Monoclinic Nb2MoCN2 from first principles

This crystal was built from W2MoCN2 (C2; itself made from WN by substitution) by replacing W by Nb.

We optimised the atoms and lattice with plane-wave r2SCAN in VASP, keeping the symmetry. For comparison we relaxed it with PBEsol (Quantum ESPRESSO) and the machine-learned potential SevenNet-l3i5.

Computing times, on virtual CPUs of a shared Intel Xeon server
Method | k-points | One run
r2SCAN (VASP) | 10×10×10 | not given
PBEsol (Quantum ESPRESSO) | 10×10×10 | 92 s on 6 CPUs
rSCAN (Quantum ESPRESSO) | 10×10×10 | 5.7 min on 12 CPUs
SevenNet-l3i5 | n/a | under 1 s on 1 CPU
One run is the wall time to compute the 6-atom cell from scratch, at fixed geometry with those k-points, plus any analysis of its bands, orbitals and charges, which differs between methods.

The formation energy's elemental references include diamond-cubic C. The density of states is a broadened average over interpolated bands, and can be 20% or more from the value at the Fermi level itself.

The crystal is monoclinic (C2). Its primitive cell in JSON:
{"lattice_angstrom": [[3.2167, -2.5533, 0.0562], [3.2167, 2.5533, 0.0562], [-1.2537, 0.0, 3.8997]], "species": ["C", "N", "N", "Mo", "Nb", "Nb"], "fractional": [[0.9999, 0.0001, 0.0], [0.6672, 0.6675, 0.3314], [0.3325, 0.3328, 0.6686], [0.833, 0.167, 0.5], [0.1663, 0.4989, 0.168], [0.5011, 0.8337, 0.832]]}

Method | Formation energy (eV/atom) | Volume per atom (Å³) | Bulk modulus (GPa) | Density of states at E_F (states/eV per atom)
r2SCAN | −0.929 | 10.74 | n/a | 0.12
PBEsol | −0.924 | 10.50 | n/a | 0.14
SevenNet-l3i5 | −0.638 | 10.98 | 289 | n/a

It has no band gap in r2SCAN, and the states at the Fermi level are mainly Nb d and Mo d.

At 0 K, SevenNet-l3i5 finds no imaginary vibration in a supercell of 48 atoms.